ZrRh3Ge2 (P63/mmc)

The starting structure is a calculated one from the Alexandria database (agm002339467).

r2SCAN: meta-GGA DFT (our DFT code), gave the structure
HSE06: hybrid DFT (our DFT code), at the r2SCAN geometry
PBEsol: plane-wave DFT (our DFT code), relaxed for itself
MACE-MPA-0: machine-learned potential, relaxed for itself

Computing times, on virtual CPUs of a shared AMD EPYC server
Method | k-points | One run
r2SCAN (our DFT code) | 9×9×3 | 48 s on 1 CPU
r2SCAN (VASP) | 9×9×3 | not given
PBEsol (our DFT code) | 9×9×3 | 26 s on 1 CPU
r2SCAN+SOC (our DFT code) | 9×9×3 | 77 s on 2 CPUs
HSE06 (our DFT code) | 9×9×3 | 51 s on 8 CPUs
MACE-MPA-0 | n/a | under 1 s on 1 CPU
One run is the wall time to compute the 12-atom cell from scratch, at fixed geometry with those k-points, plus any analysis of its bands, orbitals and charges, which differs between methods.

HSE06 tends to make a metal's bands too wide and its moments too large, so a GGA is often nearer to measurement. The density of states is a broadened average over interpolated bands, and can be 20% or more from the value at the Fermi level itself.

Property | Method and value
Formation energy (eV/atom) | r2SCAN gives −0.808, PBEsol gives −0.814, MACE-MPA-0 gives −0.775
Volume per atom (Å³) | r2SCAN gives 15.29, PBEsol gives 15.03, MACE-MPA-0 gives 15.37
Bulk modulus (GPa) | PBEsol gives 207, MACE-MPA-0 gives 204
Density of states within 0.4 eV of E_F (states/eV per atom) | r2SCAN gives 0.32, HSE06 gives 0.23, PBEsol gives 0.35
Shear modulus (GPa) | PBEsol gives 78, MACE-MPA-0 gives 65
Debye temperature from elasticity (K) | PBEsol gives 377, MACE-MPA-0 gives 347
Highest phonon at Γ (cm⁻¹) | PBEsol gives 253, MACE-MPA-0 gives 236

It has no band gap in r2SCAN, and the states at the Fermi level are mainly Rh d and Zr d. It has none in HSE06 either.

At 0 K, PBEsol finds no imaginary vibration at the zone centre.

Hexagonal, P63/mmc (No. 194), with a = 4.252 Å, c = 11.720 Å
Ge 4f (2/3, 1/3, 0.0921)
Zr 2b (0, 0, 1/4)
Rh 2a (0, 0, 0), 4f (1/3, 2/3, 0.1255)